Relaxed structures: HfTi3O8

The amount of Sb in HfTi3O8 was varied, by putting it in place of one Ti atom (site 3 of 3) in cells of 36 and 24 atoms. In each cell the atoms and the lattice relaxed.

HfTi3O8 (Cm), relaxed in PBEsol (VASP):
{"group": "Cm", "cell": {"a": 10.518, "b": 3.834, "c": 7.632, "beta": 111.06}, "sites": [["Hf", "2a", 0.2479, 0.5, 0.6276], ["O", "2a", 0.0307, 0.5, 0.5158], ["O", "2a", 0.0493, 0.5, 0.0243], ["O", "2a", 0.194, 0, 0.5977], ["O", "2a", 0.2081, 0, 0.1042], ["O", "2a", 0.2954, 0.5, 0.3911], ["O", "2a", 0.3008, 0.5, 0.9096], ["O", "2a", 0.4603, 0.5, 0.2281], ["O", "2a", 0.4611, 0.5, 0.7339], ["Ti", "2a", 0.0072, 0, 0.0025], ["Ti", "2a", 0.2509, 0.5, 0.1242], ["Ti", "2a", 0.4942, 0.5, 0.4908]]}

Sb substituting for Ti (site 3 of 3) in HfTi3O8 (Cm), 11.1% Sb, relaxed in PBEsol (VASP):
36
Lattice="-2.7977 0 7.1485 5.2801 5.7889 0.0243 -5.2801 5.7889 -0.0243" pbc="T T T"
O -3.436 5.789 0.639
O 1.84 3.851 0.658
O 1.84 7.727 0.658
O -0.353 3.863 1.916
O -5.582 5.789 1.893
O -0.353 7.715 1.916
Hf -3.588 5.789 2.633
Hf 1.567 3.823 2.651
Hf 1.567 7.755 2.651
O -3.159 3.854 2.864
O 2.081 5.789 2.868
O -3.159 7.724 2.864
O -1.716 1.932 3.451
O -1.666 5.789 3.474
O -1.716 9.646 3.451
Ti -1.338 3.886 3.65
Sb -6.632 5.789 3.587
Ti -1.338 7.692 3.65
O -4.794 5.789 4.334
O 0.458 3.851 4.365
O 0.458 7.727 4.365
O -1.74 3.862 5.519
O -7.001 5.789 5.523
O -1.74 7.716 5.519
Ti 0.178 3.84 6.283
Ti -5.044 5.789 6.328
Ti 0.178 7.738 6.283
O -4.706 3.858 6.399
O 0.572 5.789 6.419
O -4.706 7.72 6.399
O -3.258 1.923 6.976
O -3.243 5.789 6.981
O -3.258 9.655 6.976
Ti -2.859 3.841 7.106
Ti 2.372 5.789 7.102
Ti -2.859 7.736 7.106

Sb substituting for Ti (site 3 of 3) in HfTi3O8 (Cm), 16.7% Sb, spin-polarized, relaxed in PBEsol (VASP):
24
Lattice="-5.3158 1.9301 -0.0372 0.0046 7.7329 0.0014 -2.5189 -1.936 -7.1954" pbc="T T T"
O -5.994 0.002 -6.585
O -5.973 3.864 -6.558
O -2.855 1.925 -5.268
O -2.828 5.793 -5.273
Hf -6.245 3.83 -4.564
Hf -6.177 7.764 -4.599
O -5.701 1.935 -4.347
O -5.717 5.791 -4.35
O -4.256 3.844 -3.734
O -4.238 7.741 -3.74
Sb -3.863 5.786 -3.558
Ti -3.855 1.937 -3.541
O -2.046 1.941 -2.816
O -2.008 5.796 -2.821
O -4.256 1.926 -1.682
O -4.22 5.794 -1.618
Ti -2.291 1.93 -0.899
Ti -2.276 5.807 -0.827
O -1.913 7.734 -0.752
O -1.906 3.864 -0.744
O -0.463 1.928 -0.172
O -0.451 5.801 -0.166
Ti -0.06 0.007 -0.102
Ti -0.1 3.86 -0.014
